Crystal record: TlCdBiCl6 (P312)

TlCdBiCl6 was built from TlCdSbCl6 (P312) by replacing Sb by Bi.

r2SCAN: meta-GGA DFT (our DFT code), gave the structure
G0W0@PBEsol: many-body GW (VASP), at the r2SCAN geometry
PBEsol: plane-wave DFT (our DFT code), relaxed for itself

Computing times, on virtual CPUs of a shared AMD EPYC server
Method | k-points | One run
r2SCAN (our DFT code) | 4×4×4 | 52 s on 1 CPU
PBEsol (our DFT code) | 4×4×4 | 25 s on 1 CPU
GLLB-SC (GPAW) | 4×4×4 | not given
MGGAC (VASP) | 4×4×4 | not given
HSE06 (our DFT code) | 3×3×2 | 57 s on 1 CPU
DD-PBE0 (our DFT code) | 3×3×2 | 69 s on 1 CPU
G0W0@PBEsol (VASP) | 3×3×2 | not given
evGW0@PBEsol (VASP) | 3×3×2 | not given
G0W0+BSE (VASP) | 4×4×3 | not given
One run is the wall time to compute the 9-atom cell from scratch, at fixed geometry with those k-points, plus any analysis of its bands, orbitals and charges, which differs between methods. One run of DD-PBE0 (our DFT code) leaves out the run for its permittivity. The time of a method with +BSE in its name includes its semilocal bands and screening, but not the run whose gap it borrows.

The G0W0@PBEsol gap is rough, as its basis and k-mesh aren't fully converged. Spin-orbit coupling is left out of the properties listed below, though the crystal holds Bi and Tl.

The crystal is trigonal (P312). Its primitive cell in POSCAR format:
TlCdBiCl6
1.0
6.9755 0 0
-3.4878 6.041 0
0 0 6.9037
Cl Cd Bi Tl
6 1 1 1
Direct
0.0091 0.3746 0.2783
0.6254 0.6345 0.2783
0.3655 0.9909 0.2783
0.6254 0.9909 0.7217
0.3655 0.3746 0.7217
0.0091 0.6345 0.7217
0.3333 0.6667 0.5
0.6667 0.3333 0.5
0 0 0

Property | Method and value
Band gap (eV) | r2SCAN gives 3.96, G0W0@PBEsol gives 5.17, PBEsol gives 3.44
Formation energy (eV/atom) | r2SCAN gives −1.254, PBEsol gives −1.080
Volume per atom (Å³) | r2SCAN gives 32.32, PBEsol gives 31.38
Mean static permittivity | r2SCAN gives 11.1, PBEsol gives 11.8
Bulk modulus (GPa) | PBEsol gives 17
Harmonic-mean hole mass (m_e) | r2SCAN gives 1.95, PBEsol gives 2.03

In r2SCAN the gap is nearly direct; the valence edge is mainly Cl p. The self-consistent evGW0@PBEsol in the program VASP gives a band gap of 5.41 eV. LDA in the program VASP disagrees on the volume per atom, giving 29.01 Å³. Excitons were added by the Bethe-Salpeter equation (G0W0+BSE, in VASP), on r2SCAN bands moved rigidly to the gap of G0W0@PBEsol. In tests, such excitons' binding energies lay 10 to 90% above those of published calculations. The ions are held still. In a polar crystal their screening weakens the real binding, at times severalfold if it is well under 1 eV. The equation's k-mesh and limited bands can put its refractive index 5% off, or 10% near the absorption edge. Too narrow a borrowed gap puts the excitons too low by as much, and an index too high. In G0W0+BSE, the lowest direct exciton's binding energy is 0.83 eV, the lowest bright exciton's energy is 4.39 eV and the mean refractive index at 589 nm is 2.05. The binding energy counts from the smallest direct gap, and that exciton is bright.

At 0 K, r2SCAN finds no imaginary vibration at the zone centre.